Relaxed structures: HgGeN2

The amount of Li in HgGeN2 was varied, by putting it in place of one Hg atom in cells of 36 and 16 atoms. In each cell the atoms and the lattice relaxed.

Li substituting for Hg in HgGeN2 (P3m1), 11.1% Li, relaxed in PBEsol (VASP):
{"group": "R3m", "cell": {"a": 9.709, "c": 17.714}, "sites": [["Ge", "9b", 0.2171, 0.1085, 0.2827], ["Ge", "9b", 0.2214, 0.1107, 0.9519], ["Ge", "9b", 0.2217, 0.4433, 0.285], ["Hg", "3a", 0, 0, 0.4527], ["Hg", "3a", 0, 0, 0.7846], ["Hg", "18c", 0.0106, 0.3419, 0.7834], ["Li", "3a", 0, 0, 0.1018], ["N", "3a", 0, 0, 0.2404], ["N", "3a", 0, 0, 0.5789], ["N", "3a", 0, 0, 0.9101], ["N", "9b", 0.2024, 0.1012, 0.0508], ["N", "9b", 0.2194, 0.1097, 0.3829], ["N", "9b", 0.2205, 0.441, 0.3847], ["N", "18c", 0.0004, 0.3335, 0.2445]]}

Li substituting for Hg in HgGeN2 (P3m1), 25% Li, relaxed in PBEsol (VASP):
{"group": "P3m1", "cell": {"a": 6.398, "c": 5.857}, "sites": [["Ge", "1b", "1/3", "2/3", 0.4821], ["Ge", "3d", 0.3423, 0.1712, 0.4792], ["Hg", "3d", 0.1611, 0.3222, 0.9852], ["Li", "1c", "2/3", "1/3", 0.0101], ["N", "1b", "1/3", "2/3", 0.1777], ["N", "1c", "2/3", "1/3", 0.616], ["N", "3d", 0.1668, 0.3336, 0.5971], ["N", "3d", 0.3642, 0.1821, 0.1765]]}
